Relaxed structures: Cd5ZnTe6

One point defect at a time was put into Cd5ZnTe6: Cd vacancy (site 4 of 5); H interstitial. The perfect cell has 24 atoms. Its lattice was held, and the atoms relaxed.

Cd5ZnTe6 (Pm), relaxed in r2SCAN (our DFT code):
{"group": "Pm", "cell": {"a": 7.941, "b": 4.582, "c": 11.236, "beta": 90.04}, "sites": [["Cd", "1a", 0.1654, 0, 0.6652], ["Cd", "1a", 0.5031, 0, 0.9928], ["Cd", "1a", 0.8307, 0, 0.3415], ["Cd", "1b", 0.3371, 0.5, 0.3338], ["Cd", "1b", 0.9963, 0.5, 0.002], ["Te", "1a", 0.165, 0, 0.9171], ["Te", "1a", 0.5025, 0, 0.2448], ["Te", "1a", 0.8189, 0, 0.5935], ["Te", "1b", 0.3479, 0.5, 0.5864], ["Te", "1b", 0.668, 0.5, 0.9027], ["Te", "1b", 0.9989, 0.5, 0.2543], ["Zn", "1b", 0.6663, 0.5, 0.6661]]}

Cd5ZnTe6 (Pm), relaxed in PBEsol (our DFT code):
{"group": "Pm", "cell": {"a": 7.858, "b": 4.54, "c": 11.118, "beta": 90.0}, "sites": [["Cd", "1a", 0.3368, 0, 0.3337], ["Cd", "1a", 0.9963, 0, 0.0019], ["Cd", "1b", 0.1655, 0.5, 0.6651], ["Cd", "1b", 0.5032, 0.5, 0.993], ["Cd", "1b", 0.8308, 0.5, 0.3413], ["Te", "1a", 0.3475, 0, 0.5863], ["Te", "1a", 0.6679, 0, 0.903], ["Te", "1a", 0.9987, 0, 0.2542], ["Te", "1b", 0.165, 0.5, 0.9171], ["Te", "1b", 0.5023, 0.5, 0.245], ["Te", "1b", 0.8192, 0.5, 0.5935], ["Zn", "1a", 0.6666, 0, 0.6658]]}

Cd5ZnTe6 (Pm), relaxed in optB88-vdW (SIESTA):
{"group": "Pm", "cell": {"a": 8.016, "b": 4.628, "c": 11.341, "beta": 90.02}, "sites": [["Cd", "1a", 0.3373, 0, 0.3338], ["Cd", "1a", 0.9966, 0, 0.0029], ["Cd", "1b", 0.1654, 0.5, 0.6647], ["Cd", "1b", 0.502, 0.5, 0.9928], ["Cd", "1b", 0.8306, 0.5, 0.3406], ["Te", "1a", 0.3468, 0, 0.5862], ["Te", "1a", 0.668, 0, 0.9041], ["Te", "1a", 0.9992, 0, 0.2548], ["Te", "1b", 0.1642, 0.5, 0.9169], ["Te", "1b", 0.5022, 0.5, 0.2449], ["Te", "1b", 0.8203, 0.5, 0.5927], ["Zn", "1a", 0.6674, 0, 0.6658]]}

A neutral Cd vacancy (site 4 of 5) in Cd5ZnTe6 (Pm), 24-atom cell, relaxed in r2SCAN (our DFT code):
23
Lattice="-7.941 4.5821 0.003 7.941 4.5821 -0.003 0.0042 -4.5821 -11.2357" pbc="T T T"
Cd -3.997 2.291 -11.175
Te -1.308 -2.291 -10.318
Te -1.3 2.291 -10.298
Te -5.312 -0.007 -10.138
Te 2.629 0.007 -10.141
Cd -1.216 -2.291 -7.443
Zn 2.626 -0.066 -7.449
Zn -5.315 0.066 -7.446
Cd -1.298 2.291 -7.445
Te -2.751 -0.013 -6.566
Te 1.458 2.291 -6.638
Te -2.751 4.595 -6.566
Te -6.475 2.291 -6.511
Cd 1.257 2.291 -3.766
Cd -2.639 0.085 -3.682
Cd -2.639 4.497 -3.682
Te 0.085 -0.148 -2.925
Te 0.085 4.73 -2.925
Te -4.2 2.291 -2.828
Te 3.95 2.291 -2.776
Cd 0.025 0.003 -0.123
Cd 0.025 4.58 -0.123
Cd 3.942 6.873 -0.022

A neutral Cd vacancy (site 4 of 5) in Cd5ZnTe6 (Pm), 24-atom cell, relaxed in PBEsol (our DFT code):
23
Lattice="-7.8577 4.5396 0.0002 7.8577 4.5396 -0.0002 0.0003 -4.5396 -11.1183" pbc="T T T"
Cd -3.961 2.27 -11.064
Te -1.296 -2.27 -10.22
Te -1.288 2.27 -10.192
Te -5.262 -0.009 -10.033
Te 2.596 0.009 -10.033
Cd -1.195 -2.27 -7.373
Zn 2.586 -0.073 -7.36
Zn -5.272 0.073 -7.36
Cd -1.29 2.27 -7.365
Te 1.437 2.27 -6.558
Te -2.722 -0.017 -6.493
Te -2.722 4.557 -6.493
Te -6.415 2.27 -6.382
Cd 1.228 2.27 -3.708
Cd -2.601 0.097 -3.632
Cd -2.601 4.443 -3.632
Te 0.109 -0.188 -2.916
Te 0.109 4.728 -2.916
Te -4.201 2.27 -2.825
Te 3.911 2.27 -2.753
Cd 0.026 0.002 -0.138
Cd 0.026 4.538 -0.138
Cd 3.898 6.809 -0.039

A neutral Cd vacancy (site 4 of 5) in Cd5ZnTe6 (Pm), 24-atom cell, relaxed in optB88-vdW (SIESTA):
23
Lattice="-8.0164 4.6281 0.0015 8.0164 4.6281 -0.0015 0.0021 -4.6281 -11.3411" pbc="T T T"
Cd 3.973 -2.314 -11.303
Te -1.317 -2.314 -10.45
Te -1.315 2.314 -10.403
Te -5.376 -0.003 -10.231
Te 2.641 0.003 -10.232
Cd -1.202 -2.314 -7.538
Zn 2.63 -0.088 -7.484
Zn -5.387 0.088 -7.482
Cd -1.314 2.314 -7.514
Te 1.459 2.314 -6.675
Te -2.764 -0.02 -6.618
Te -2.764 4.648 -6.618
Te -6.562 2.314 -6.433
Cd 1.219 2.314 -3.761
Cd -2.633 0.11 -3.69
Cd -2.633 4.518 -3.69
Te 0.141 -0.241 -3.005
Te 0.141 4.869 -3.005
Te -4.304 2.314 -2.888
Te 3.983 2.314 -2.822
Cd 0.028 -0.007 -0.169
Cd 0.028 4.635 -0.169
Cd 3.966 6.942 -0.038

A neutral H interstitial in Cd5ZnTe6 (Pm), 24-atom cell, relaxed in r2SCAN (our DFT code):
25
Lattice="-7.941 4.5821 0.003 7.941 4.5821 -0.003 0.0042 -4.5821 -11.2357" pbc="T T T"
Cd 3.865 -2.306 -11.19
Cd 3.828 2.265 -11.236
Te -1.42 -2.316 -10.395
Te -1.388 2.277 -10.331
Te -5.356 -0.015 -10.174
Te 2.545 -0.019 -10.196
Cd 6.485 2.1 -7.61
Zn 2.367 4.704 -7.555
Zn 2.527 0.004 -7.55
Cd -1.247 2.324 -7.522
H -4.098 0.335 -6.847
Te 1.457 2.33 -6.696
Te -6.707 2.374 -6.704
Te -2.887 4.474 -6.626
Te -2.216 -0.072 -6.395
Cd 1.312 2.307 -3.877
Cd 1.261 6.85 -3.888
Cd -2.737 4.564 -3.788
Cd 5.325 4.563 -3.601
Te -0.061 4.567 -2.895
Te 0.07 0.005 -2.807
Te -4.059 2.261 -2.822
Te 3.918 2.279 -2.779
Cd -0.065 4.571 -0.058
Cd -0.015 9.142 -0.006

A neutral H interstitial in Cd5ZnTe6 (Pm), 24-atom cell, relaxed in PBEsol (our DFT code):
25
Lattice="-7.8577 4.5396 0.0002 7.8577 4.5396 -0.0002 0.0003 -4.5396 -11.1183" pbc="T T T"
Cd 3.82 -2.288 -11.076
Te -1.411 -2.298 -10.301
Te -1.376 2.258 -10.226
Te -5.293 -0.019 -10.067
Te 2.515 -0.023 -10.091
Zn 2.486 0.003 -7.465
Zn -5.507 0.135 -7.464
Cd 6.386 2.065 -7.545
Cd -1.225 2.307 -7.446
H -4.022 0.363 -6.756
Te 1.45 2.317 -6.625
Te -6.666 2.359 -6.637
Te -2.866 4.418 -6.553
Te -2.161 -0.076 -6.323
Cd 1.29 2.283 -3.836
Cd 1.234 6.786 -3.848
Cd -2.71 4.52 -3.746
Cd 5.263 4.52 -3.558
Te -0.063 4.523 -2.861
Te 0.066 0.005 -2.778
Te -4.026 2.24 -2.802
Te 3.872 2.256 -2.752
Cd -0.064 4.53 -0.054
Cd 3.779 6.777 -0.008
Cd -0.004 9.055 -0.004

A neutral H interstitial in Cd5ZnTe6 (Pm), 24-atom cell, relaxed in optB88-vdW (SIESTA):
25
Lattice="-8.0164 4.6281 0.0015 8.0164 4.6281 -0.0015 0.0021 -4.6281 -11.3411" pbc="T T T"
Cd 3.891 -2.351 -11.325
Cd 0.057 4.608 -11.29
Te -1.453 -2.345 -10.559
Te -1.402 2.316 -10.434
Te 2.582 -0.028 -10.304
Te -5.343 -0.034 -10.227
Cd 6.361 2.048 -7.767
Zn 2.512 -0.011 -7.607
Cd -1.202 2.314 -7.604
Zn -5.565 0.23 -7.54
H -4.126 0.484 -6.786
Te -6.936 2.44 -6.795
Te 1.517 2.389 -6.763
Te -2.942 4.424 -6.67
Te -2.195 -0.11 -6.448
Cd 1.247 6.894 -3.963
Cd 1.301 2.312 -3.931
Cd -2.748 4.635 -3.807
Cd 5.439 4.606 -3.601
Te -4.103 2.277 -2.92
Te -0.056 4.599 -2.907
Te 0.122 -0.014 -2.789
Te 3.948 2.32 -2.827
Cd 3.833 6.899 -0.085
Cd -0.055 4.636 -0.036
